Relaxed structures: U2Mo

In U2Mo, every Mo atom was replaced by Nb, Ta or W. Each began in the structure of U2Mo, and the atoms and the lattice relaxed within its symmetry.

U2Mo (I4/mmm), unstable to distortion according to a learned potential, relaxed in r2SCAN (our DFT code):
{"group": "I4/mmm", "cell": {"a": 3.408, "c": 9.654}, "sites": [["Mo", "2a", 0, 0, 0], ["U", "4e", 0, 0, 0.32]]}

U2Mo (I4/mmm), unstable to distortion according to a learned potential, relaxed in PBEsol (our DFT code):
{"group": "I4/mmm", "cell": {"a": 3.38, "c": 9.576}, "sites": [["Mo", "2a", 0, 0, 0], ["U", "4e", 0, 0, 0.3204]]}

U2Mo (I4/mmm), unstable to distortion according to a learned potential, relaxed in PBEsol+D3(BJ)-ATM+SOC (our DFT code):
{"group": "I4/mmm", "cell": {"a": 3.347, "c": 9.506}, "sites": [["Mo", "2a", 0, 0, 0], ["U", "4e", 0, 0, 0.3219]]}

U2Mo (I4/mmm), unstable to distortion according to a learned potential, relaxed in optPBE-vdW (VASP):
{"group": "I4/mmm", "cell": {"a": 3.455, "c": 9.746}, "sites": [["Mo", "2a", 0, 0, 0], ["U", "4e", 0, 0, 0.3225]]}

U2Mo (I4/mmm), unstable to distortion according to a learned potential, relaxed in HSE03 (our DFT code):
{"group": "I4/mmm", "cell": {"a": 3.4, "c": 9.55}, "sites": [["Mo", "2a", 0, 0, 0], ["U", "4e", 0, 0, 0.3183]]}

U2Mo (I4/mmm), unstable to distortion according to a learned potential, relaxed in HSE06 (our DFT code):
{"group": "I4/mmm", "cell": {"a": 3.398, "c": 9.525}, "sites": [["Mo", "2a", 0, 0, 0], ["U", "4e", 0, 0, 0.3176]]}

U2Nb (I4/mmm), unstable to distortion according to a learned potential, relaxed in PBEsol (our DFT code):
{"group": "I4/mmm", "cell": {"a": 3.423, "c": 9.777}, "sites": [["Nb", "2a", 0, 0, 0], ["U", "4e", 0, 0, 0.3177]]}

U2Nb (I4/mmm), unstable to distortion according to a learned potential, relaxed in optPBE-vdW (VASP):
{"group": "I4/mmm", "cell": {"a": 3.508, "c": 9.897}, "sites": [["Nb", "2a", 0, 0, 0], ["U", "4e", 0, 0, 0.3203]]}

U2Nb (I4/mmm), unstable to distortion according to a learned potential, relaxed in HSE06 (our DFT code):
{"group": "I4/mmm", "cell": {"a": 3.429, "c": 9.854}, "sites": [["Nb", "2a", 0, 0, 0], ["U", "4e", 0, 0, 0.3145]]}

U2Ta (I4/mmm), relaxed in PBEsol (our DFT code):
{"group": "I4/mmm", "cell": {"a": 3.428, "c": 9.821}, "sites": [["Ta", "2a", 0, 0, 0], ["U", "4e", 0, 0, 0.316]]}

U2Ta (I4/mmm), relaxed in optPBE-vdW (VASP):
{"group": "I4/mmm", "cell": {"a": 3.516, "c": 9.92}, "sites": [["Ta", "2a", 0, 0, 0], ["U", "4e", 0, 0, 0.3188]]}

U2Ta (I4/mmm), relaxed in HSE06 (our DFT code):
{"group": "I4/mmm", "cell": {"a": 3.428, "c": 9.949}, "sites": [["Ta", "2a", 0, 0, 0], ["U", "4e", 0, 0, 0.3118]]}

U2W (I4/mmm), relaxed in PBEsol (our DFT code):
{"group": "I4/mmm", "cell": {"a": 3.395, "c": 9.609}, "sites": [["U", "4e", 0, 0, 0.3191], ["W", "2a", 0, 0, 0]]}

U2W (I4/mmm), relaxed in PBEsol+D3(BJ)-ATM+SOC (our DFT code):
{"group": "I4/mmm", "cell": {"a": 3.364, "c": 9.534}, "sites": [["U", "4e", 0, 0, 0.3203], ["W", "2a", 0, 0, 0]]}

U2W (I4/mmm), relaxed in optPBE-vdW (VASP):
{"group": "I4/mmm", "cell": {"a": 3.472, "c": 9.758}, "sites": [["U", "4e", 0, 0, 0.3215], ["W", "2a", 0, 0, 0]]}

U2W (I4/mmm), relaxed in HSE03 (our DFT code):
{"group": "I4/mmm", "cell": {"a": 3.414, "c": 9.583}, "sites": [["U", "4e", 0, 0, 0.3173], ["W", "2a", 0, 0, 0]]}

U2W (I4/mmm), relaxed in HSE06 (our DFT code):
{"group": "I4/mmm", "cell": {"a": 3.412, "c": 9.561}, "sites": [["U", "4e", 0, 0, 0.3168], ["W", "2a", 0, 0, 0]]}
